Relaxed structures: ScAlO3

The amount of Pb in ScAlO3 was varied, by putting it in place of one Al atom in cells of 40 and 20 atoms. In each cell the atoms and the lattice relaxed.

Pb substituting for Al in ScAlO3 (R3c), 12.5% Pb, spin-polarized, relaxed in r2SCAN:
{"group": "R3", "cell": {"a": 10.298, "c": 13.56}, "sites": [["Al", "3a", 0, 0, 0.6491], ["Al", "9b", 0.0003, 0.5012, 0.1471], ["Al", "9b", 0.1634, 0.8289, 0.9797], ["O", "9b", 0.0245, 0.3502, 0.086], ["O", "9b", 0.029, 0.6754, 0.5756], ["O", "9b", 0.0292, 0.8182, 0.0756], ["O", "9b", 0.0321, 0.1723, 0.5803], ["O", "9b", 0.1496, 0.6674, 0.0808], ["O", "9b", 0.1501, 0.4761, 0.5853], ["O", "9b", 0.16, 0.1322, 0.745], ["O", "9b", 0.1688, 0.0141, 0.2547], ["Pb", "3a", 0, 0, 0.1323], ["Sc", "3a", 0, 0, 0.3612], ["Sc", "3a", 0, 0, 0.861], ["Sc", "9b", 0.0107, 0.5023, 0.3596], ["Sc", "9b", 0.1717, 0.8275, 0.1957]]}

Pb substituting for Al in ScAlO3 (R3c), 25% Pb, spin-polarized, relaxed in r2SCAN:
20
Lattice="-2.5998 4.503 0 2.5998 4.503 0 -2.5998 1.501 -9.3027" pbc="T T T"
Sc -2.6 4.503 -9.159
O -0.859 4.128 -8.239
O -3.146 6.198 -8.239
O -1.195 7.685 -8.239
Pb 0 6.004 -7.428
Sc -2.6 7.505 -6.508
O -1.877 3.001 -5.654
O -1.66 5.88 -5.654
O -1.662 9.131 -5.654
Al -2.6 4.503 -4.814
Sc 0 6.004 -4.227
O -0.626 1.433 -3.486
O -1.046 4.329 -3.486
O -0.928 7.747 -3.486
Al 0 3.002 -2.677
Sc -2.6 4.503 -1.995
O -1.597 2.836 -1.262
O 0.655 4.468 -1.262
O -1.658 6.205 -1.262
Al 0 6.004 -0.297
